Relaxed structures: Li2BaSi

Films of Li2BaSi with (100) faces were cut to different thicknesses. Each has the bulk's composition, and bare surfaces. The in-plane lattice was held at the bulk's, and all atoms relaxed.

Li2BaSi (Pmmn), relaxed in PBE (GPAW):
{"group": "Pmmn", "origin": 2, "cell": {"a": 4.667, "b": 6.679, "c": 6.391}, "sites": [["Ba", "2a", 0.25, 0.25, 0.0937], ["Li", "4e", 0.25, 0.0477, 0.5892], ["Si", "2b", 0.25, 0.75, 0.3058]]}

The (100) surface of Li2BaSi (Pmmn), 4.7 Å film, relaxed in PBE (GPAW):
8
Lattice="6.6794 0 0 0 6.3905 0 0 0 15.3338" pbc="T T F"
Ba 3.34 0.778 6.362
Li 1.559 3.769 6.47
Li 5.12 3.769 6.47
Si 0 1.832 7.167
Si 3.34 4.558 8.167
Li 1.78 2.622 8.864
Li 4.899 2.622 8.864
Ba 0 5.612 8.972

The (100) surface of Li2BaSi (Pmmn), 7.0 Å film, relaxed in PBE (GPAW):
12
Lattice="6.6794 0 0 0 6.3905 0 0 0 17.6675" pbc="T T F"
Ba 3.34 0.744 6.348
Si 0 1.833 6.63
Li 1.643 3.789 6.588
Li 5.036 3.789 6.588
Li 1.377 2.538 8.834
Li 5.303 2.538 8.834
Si 3.34 4.45 8.834
Ba 0 5.807 8.834
Si 0 1.833 11.038
Li 1.643 3.789 11.079
Li 5.036 3.789 11.079
Ba 3.34 0.744 11.319

The (100) surface of Li2BaSi (Pmmn), 9.3 Å film, relaxed in PBE (GPAW):
16
Lattice="6.6794 0 0 0 6.3905 0 0 0 20.0013" pbc="T T F"
Ba 3.34 0.688 6.454
Li 1.597 3.696 6.592
Li 5.082 3.696 6.592
Si 0 1.707 6.813
Si 3.34 4.352 8.583
Li 1.339 2.545 8.924
Li 5.34 2.545 8.924
Ba 0 5.729 8.972
Ba 3.34 0.662 11.029
Li 2.001 3.846 11.077
Li 4.679 3.846 11.077
Si 0 2.038 11.418
Si 3.34 4.683 13.188
Li 1.742 2.695 13.409
Li 4.937 2.695 13.409
Ba 0 5.703 13.547
